Relaxed structures: In3Ag5O4

Hydrostatic pressure was applied to In3Ag5O4. The atoms and the lattice relaxed at each pressure.

In3Ag5O4 (Cm), at 5 GPa, relaxed in PBEsol:
{"group": "Cm", "cell": {"a": 6.193, "b": 6.327, "c": 10.643, "beta": 100.36}, "sites": [["Ag", "2a", 0.2313, 0.5, 0.6155], ["Ag", "2a", 0.2465, 0, 0.5997], ["Ag", "2a", 0.3069, 0.5, 0.1801], ["Ag", "4b", 0.4756, 0.231, 0.3862], ["In", "2a", 0.3526, 0, 0.0646], ["In", "4b", 0.4593, 0.2722, 0.8608], ["O", "2a", 0.0134, 0.5, 0.2571], ["O", "2a", 0.0178, 0.5, 0.7424], ["O", "2a", 0.0203, 0, 0.059], ["O", "2a", 0.4414, 0.5, 0.4878]]}

In3Ag5O4 (Cm), at 10 GPa, relaxed in PBEsol:
{"group": "Cm", "cell": {"a": 5.8, "b": 5.771, "c": 11.54, "beta": 98.95}, "sites": [["Ag", "2a", 0.1587, 0, 0.6088], ["Ag", "2a", 0.1666, 0.5, 0.6097], ["Ag", "2a", 0.3689, 0.5, 0.1861], ["Ag", "4b", 0.4805, 0.236, 0.3819], ["In", "2a", 0.4215, 0, 0.0728], ["In", "4b", 0.4951, 0.2645, 0.8665], ["O", "2a", 0.045, 0.5, 0.255], ["O", "2a", 0.0664, 0, 0.059], ["O", "2a", 0.3743, 0.5, 0.482], ["O", "2a", 0.4473, 0, 0.7297]]}
